Relaxed structures: Co2FeSi

The amount of Bi in Co2FeSi was varied, by putting it in place of one Fe atom in cells of 32 and 16 atoms. In each cell the atoms and the lattice relaxed.

Co2FeSi (Fm-3m), spin-polarized, relaxed in PBEsol (GPAW):
{"group": "Fm-3m", "cell": {"a": 5.566}, "sites": [["Co", "8c", 0.25, 0.25, 0.25], ["Fe", "4a", 0, 0, 0], ["Si", "4b", 0, 0, 0.5]]}

Bi substituting for Fe in Co2FeSi (Fm-3m), 12.5% Bi, spin-polarized, relaxed in PBEsol (GPAW):
{"group": "Fm-3m", "cell": {"a": 11.276}, "sites": [["Bi", "4a", 0, 0, 0], ["Co", "32f", 0.1254, 0.1254, 0.3746], ["Co", "32f", 0.1303, 0.1303, 0.1303], ["Fe", "4b", 0, 0, 0.5], ["Fe", "24d", 0, 0.25, 0.25], ["Si", "8c", 0.25, 0.25, 0.25], ["Si", "24e", 0, 0, 0.2596]]}

Bi substituting for Fe in Co2FeSi (Fm-3m), 12.5% Bi, spin-polarized, relaxed in r2SCAN (VASP):
{"group": "Fm-3m", "cell": {"a": 11.354}, "sites": [["Bi", "4a", 0, 0, 0], ["Co", "32f", 0.1251, 0.1251, 0.3749], ["Co", "32f", 0.13, 0.13, 0.13], ["Fe", "4b", 0, 0, 0.5], ["Fe", "24d", 0, 0.25, 0.25], ["Si", "8c", 0.25, 0.25, 0.25], ["Si", "24e", 0, 0, 0.2597]]}

Bi substituting for Fe in Co2FeSi (Fm-3m), 25% Bi, spin-polarized, relaxed in PBEsol (GPAW):
{"group": "Pm-3m", "cell": {"a": 5.709}, "sites": [["Bi", "1a", 0, 0, 0], ["Co", "8g", 0.2617, 0.2617, 0.2617], ["Fe", "3c", 0, 0.5, 0.5], ["Si", "1b", 0.5, 0.5, 0.5], ["Si", "3d", 0, 0, 0.5]]}

Bi substituting for Fe in Co2FeSi (Fm-3m), 25% Bi, spin-polarized, relaxed in r2SCAN (VASP):
{"group": "Pm-3m", "cell": {"a": 5.752}, "sites": [["Bi", "1a", 0, 0, 0], ["Co", "8g", 0.2601, 0.2601, 0.2601], ["Fe", "3c", 0, 0.5, 0.5], ["Si", "1b", 0.5, 0.5, 0.5], ["Si", "3d", 0, 0, 0.5]]}
